Relaxed structures: Ba2Ag2PAs

In Ba2Ag2PAs, every As atom was replaced by Sb or Bi. Each began in the structure of Ba2Ag2PAs, and the atoms and the lattice relaxed within its symmetry.

Ba2Ag2PSb (P-6m2), held on the lattice of Ba2Ag2PAs, relaxed in PBEsol (doubtful):
{"group": "P-6m2", "cell": {"a": 4.5, "c": 8.851}, "sites": [["Ag", "1d", "1/3", "2/3", 0.5], ["Ag", "1e", "2/3", "1/3", 0], ["Ba", "2g", 0, 0, 0.2636], ["P", "1f", "2/3", "1/3", 0.5], ["Sb", "1c", "1/3", "2/3", 0]]}
